Relaxed structures: NbSbO5

Biaxial strain was applied to NbSbO5 in the (001) plane. Positive strain is tensile. Indices refer to the conventional cell of the ordered crystal (Cc). The atoms and the rest of the lattice relaxed, so that the only stress is the imposed one.

NbSbO5 (Cc), -0.8% biaxial strain in the (001) plane, relaxed in PBE (VASP):
{"group": "Cc", "cell": {"a": 12.977, "b": 4.843, "c": 5.54, "beta": 102.95}, "sites": [["Nb", "4a", 0.3668, 0.2579, 0.2389], ["O", "4a", 0.0001, 0.1011, 0.7462], ["O", "4a", 0.1007, 0.423, 0.4581], ["O", "4a", 0.2023, 0.0759, 0.1237], ["O", "4a", 0.2963, 0.4243, 0.8733], ["O", "4a", 0.388, 0.058, 0.5247], ["Sb", "4a", 0.1458, 0.2583, 0.7851]]}

NbSbO5 (Cc), -1.6% biaxial strain in the (001) plane, relaxed in PBE (VASP):
{"group": "Cc", "cell": {"a": 12.872, "b": 4.804, "c": 5.572, "beta": 102.89}, "sites": [["Nb", "4a", 0.3665, 0.2571, 0.2398], ["O", "4a", 0.0001, 0.0961, 0.7452], ["O", "4a", 0.1, 0.4229, 0.4587], ["O", "4a", 0.2026, 0.0761, 0.1236], ["O", "4a", 0.2963, 0.4238, 0.8729], ["O", "4a", 0.3891, 0.0589, 0.5252], ["Sb", "4a", 0.1455, 0.2584, 0.7846]]}

NbSbO5 (Cc), -2.4% biaxial strain in the (001) plane, relaxed in PBE (VASP):
{"group": "Cc", "cell": {"a": 12.767, "b": 4.764, "c": 5.606, "beta": 102.85}, "sites": [["Nb", "4a", 0.3663, 0.256, 0.2408], ["O", "4a", 0, 0.091, 0.744], ["O", "4a", 0.0993, 0.4227, 0.4592], ["O", "4a", 0.2027, 0.0765, 0.1233], ["O", "4a", 0.2964, 0.4231, 0.8726], ["O", "4a", 0.3902, 0.0601, 0.5261], ["Sb", "4a", 0.1451, 0.2585, 0.784]]}

NbSbO5 (Cc), -2.4% biaxial strain in the (001) plane, other dimensions held, relaxed in PBE (VASP):
{"group": "Cc", "cell": {"a": 12.767, "b": 4.764, "c": 5.502, "beta": 102.7}, "sites": [["Nb", "4a", 0.1328, 0.2421, 0.2591], ["O", "4a", 0.1093, 0.436, 0.9669], ["O", "4a", 0.2039, 0.0794, 0.6285], ["O", "4a", 0.2974, 0.4215, 0.3749], ["O", "4a", 0.4016, 0.0799, 0.0466], ["O", "4a", 0.4998, 0.4118, 0.7568], ["Sb", "4a", 0.3552, 0.2428, 0.7172]]}
